Relaxed structures: BeCl2

Biaxial strain was applied to BeCl2 in the (100) plane. Positive strain is tensile. The atoms and the rest of the lattice relaxed, so that the only stress is the imposed one.

BeCl2 (Ibam), relaxed in r2SCAN+D3(BJ) (our DFT code):
{"group": "Ibam", "cell": {"a": 5.178, "b": 9.737, "c": 5.203}, "sites": [["Be", "4a", 0, 0, 0.25], ["Cl", "8j", 0.2117, 0.1129, 0]]}

BeCl2 (Ibam), relaxed in rVV10 (our DFT code):
{"group": "Ibam", "cell": {"a": 5.133, "b": 9.636, "c": 5.249}, "sites": [["Be", "4a", 0, 0, 0.25], ["Cl", "8j", 0.2148, 0.1146, 0]]}

BeCl2 (Ibam), relaxed in LDA (GPAW):
{"group": "Ibam", "cell": {"a": 4.964, "b": 9.321, "c": 5.13}, "sites": [["Be", "4a", 0, 0, 0.25], ["Cl", "8j", 0.2201, 0.1174, 0]]}

BeCl2 (Ibam), -2% biaxial strain in the (100) plane, relaxed in r2SCAN+D3(BJ) (our DFT code):
{"group": "Ibam", "cell": {"a": 5.259, "b": 9.539, "c": 5.099}, "sites": [["Be", "4a", 0, 0, 0.25], ["Cl", "8j", 0.2115, 0.1152, 0]]}

BeCl2 (Ibam), -2% biaxial strain in the (100) plane, relaxed in rVV10 (our DFT code):
{"group": "Ibam", "cell": {"a": 5.224, "b": 9.443, "c": 5.144}, "sites": [["Be", "4a", 0, 0, 0.25], ["Cl", "8j", 0.2145, 0.1167, 0]]}

BeCl2 (Ibam), -1% biaxial strain in the (100) plane, relaxed in r2SCAN+D3(BJ) (our DFT code):
{"group": "Ibam", "cell": {"a": 5.218, "b": 9.637, "c": 5.151}, "sites": [["Be", "4a", 0, 0, 0.25], ["Cl", "8j", 0.2117, 0.1141, 0]]}

BeCl2 (Ibam), -1% biaxial strain in the (100) plane, relaxed in rVV10 (our DFT code):
{"group": "Ibam", "cell": {"a": 5.177, "b": 9.54, "c": 5.197}, "sites": [["Be", "4a", 0, 0, 0.25], ["Cl", "8j", 0.2147, 0.1157, 0]]}

BeCl2 (Ibam), +1% biaxial strain in the (100) plane, relaxed in r2SCAN+D3(BJ) (our DFT code) (doubtful):
{"group": "Ibam", "cell": {"a": 5.142, "b": 9.831, "c": 5.255}, "sites": [["Be", "4a", 0, 0, 0.25], ["Cl", "8j", 0.2116, 0.1118, 0]]}

BeCl2 (Ibam), +1% biaxial strain in the (100) plane, relaxed in rVV10 (our DFT code):
{"group": "Ibam", "cell": {"a": 5.09, "b": 9.733, "c": 5.302}, "sites": [["Be", "4a", 0, 0, 0.25], ["Cl", "8j", 0.2148, 0.1136, 0]]}

BeCl2 (Ibam), +2% biaxial strain in the (100) plane, relaxed in r2SCAN+D3(BJ) (our DFT code) (doubtful):
{"group": "Ibam", "cell": {"a": 5.107, "b": 9.929, "c": 5.307}, "sites": [["Be", "4a", 0, 0, 0.25], ["Cl", "8j", 0.2115, 0.1108, 0]]}

BeCl2 (Ibam), +2% biaxial strain in the (100) plane, relaxed in rVV10 (our DFT code):
{"group": "Ibam", "cell": {"a": 5.049, "b": 9.829, "c": 5.354}, "sites": [["Be", "4a", 0, 0, 0.25], ["Cl", "8j", 0.2147, 0.1126, 0]]}

BeCl2 (Ibam), +2% biaxial strain in the (100) plane, relaxed in LDA (GPAW):
{"group": "Ibam", "cell": {"a": 4.876, "b": 9.508, "c": 5.233}, "sites": [["Be", "4a", 0, 0, 0.25], ["Cl", "8j", 0.22, 0.1153, 0]]}

BeCl2 (Ibam), +2% biaxial strain in the (100) plane, other dimensions held, relaxed in r2SCAN+D3(BJ) (our DFT code):
{"group": "Ibam", "cell": {"a": 5.177, "b": 9.929, "c": 5.307}, "sites": [["Be", "4a", 0, 0, 0.25], ["Cl", "8j", 0.2093, 0.1105, 0]]}

BeCl2 (Ibam), +2% biaxial strain in the (100) plane, other dimensions held, relaxed in rVV10 (our DFT code):
{"group": "Ibam", "cell": {"a": 5.133, "b": 9.829, "c": 5.354}, "sites": [["Be", "4a", 0, 0, 0.25], ["Cl", "8j", 0.2122, 0.1122, 0]]}
